Relaxed structures: Nb2Ir2In

Films of Nb2Ir2In with (100) faces were cut to different thicknesses. Each has the bulk's composition, and bare surfaces. Indices refer to the conventional cell of the ordered crystal (P4/mbm). The in-plane lattice was held at the bulk's, and all atoms relaxed.

The (100) surface of Nb2Ir2In (P4/mbm), 3.8 Å film, relaxed in r2SCAN (our DFT code):
5
Lattice="7.7069 0 0 0 2.94 0 0 0 15.5209" pbc="T T F"
Ir 3.853 1.47 6.034
Nb 2.509 0 7.761
Nb 5.198 0 7.76
In 0 1.47 7.76
Ir 3.854 1.47 9.487

The (100) surface of Nb2Ir2In (P4/mbm), 3.8 Å film, relaxed in PBEsol (our DFT code):
5
Lattice="7.6634 0 0 0 2.9212 0 0 0 15.5209" pbc="T T F"
Ir 3.831 1.461 6.043
Nb 2.493 0 7.761
Nb 5.171 0 7.76
In 0 1.461 7.76
Ir 3.832 1.461 9.478

The (100) surface of Nb2Ir2In (P4/mbm), 3.8 Å film, relaxed in BEEF-vdW (VASP):
5
Lattice="7.766 0 0 0 2.9601 0 0 0 15.5209" pbc="T T F"
Ir 3.883 1.48 6.007
Nb 2.542 0 7.76
Nb 5.224 0 7.76
In 0 1.48 7.76
Ir 3.883 1.48 9.514

The (100) surface of Nb2Ir2In (P4/mbm), 7.7 Å film, relaxed in r2SCAN (our DFT code):
10
Lattice="7.7069 0 0 0 2.94 0 0 0 19.3529" pbc="T T F"
Ir 3.01 1.47 6.738
Nb 5.19 0 6.79
In 0.083 1.47 7.432
Nb 2.44 0 8.914
Ir 4.691 1.47 8.912
Nb 6.293 0 10.439
Ir 0.838 1.47 10.441
In 3.937 1.47 11.921
Nb 1.336 0 12.563
Ir 6.863 1.47 12.615

The (100) surface of Nb2Ir2In (P4/mbm), 7.7 Å film, relaxed in PBEsol (our DFT code):
10
Lattice="7.6634 0 0 0 2.9212 0 0 0 19.3529" pbc="T T F"
Nb 5.163 0 6.781
Ir 2.983 1.461 6.761
In 0.067 1.461 7.497
Nb 2.44 0 8.934
Ir 4.674 1.461 8.9
Nb 6.272 0 10.419
Ir 0.842 1.461 10.453
In 3.899 1.461 11.855
Nb 1.331 0 12.572
Ir 6.814 1.461 12.592

The (100) surface of Nb2Ir2In (P4/mbm), 7.7 Å film, relaxed in BEEF-vdW (VASP):
10
Lattice="7.766 0 0 0 2.9601 0 0 0 19.3529" pbc="T T F"
Nb 5.227 0 6.748
Ir 3.026 1.48 6.704
In 0.062 1.48 7.453
Nb 2.475 0 8.914
Ir 4.742 1.48 8.893
Nb 6.358 0 10.439
Ir 0.859 1.48 10.46
In 3.945 1.48 11.899
Nb 1.344 0 12.605
Ir 6.909 1.48 12.649

The (100) surface of Nb2Ir2In (P4/mbm), 11.5 Å film, relaxed in r2SCAN (our DFT code):
15
Lattice="7.7069 0 0 0 2.94 0 0 0 23.1848" pbc="T T F"
Nb 5.248 0 6.709
Ir 3.041 1.47 6.747
In 0.126 1.47 7.469
Ir 4.814 1.47 8.84
Nb 2.534 0 8.93
Nb 6.443 0 10.367
Ir 0.966 1.47 10.555
In 3.853 1.47 11.592
Ir 6.74 1.47 12.63
Nb 1.264 0 12.818
Nb 5.173 0 14.255
Ir 2.893 1.47 14.345
In 7.581 1.47 15.716
Ir 4.665 1.47 16.438
Nb 2.459 0 16.476

The (100) surface of Nb2Ir2In (P4/mbm), 11.5 Å film, relaxed in PBEsol (our DFT code):
15
Lattice="7.6634 0 0 0 2.9212 0 0 0 23.1848" pbc="T T F"
Nb 5.211 0 6.726
Ir 3.007 1.461 6.78
In 0.105 1.461 7.535
Ir 4.772 1.461 8.85
Nb 2.514 0 8.956
Nb 6.396 0 10.369
Ir 0.956 1.461 10.564
In 3.832 1.461 11.592
Ir 6.708 1.461 12.621
Nb 1.267 0 12.816
Nb 5.15 0 14.229
Ir 2.891 1.461 14.335
In 7.558 1.461 15.65
Ir 4.656 1.461 16.405
Nb 2.453 0 16.459

The (100) surface of Nb2Ir2In (P4/mbm), 11.5 Å film, relaxed in BEEF-vdW (VASP):
15
Lattice="7.766 0 0 0 2.9601 0 0 0 23.1848" pbc="T T F"
Nb 5.281 0 6.66
Ir 3.055 1.48 6.695
In 0.105 1.48 7.472
Ir 4.849 1.48 8.811
Nb 2.558 0 8.91
Nb 6.486 0 10.362
Ir 0.972 1.48 10.542
In 3.883 1.48 11.592
Ir 6.794 1.48 12.643
Nb 1.28 0 12.823
Nb 5.208 0 14.275
Ir 2.917 1.48 14.374
In 7.661 1.48 15.713
Nb 2.485 0 16.525
Ir 4.711 1.48 16.49
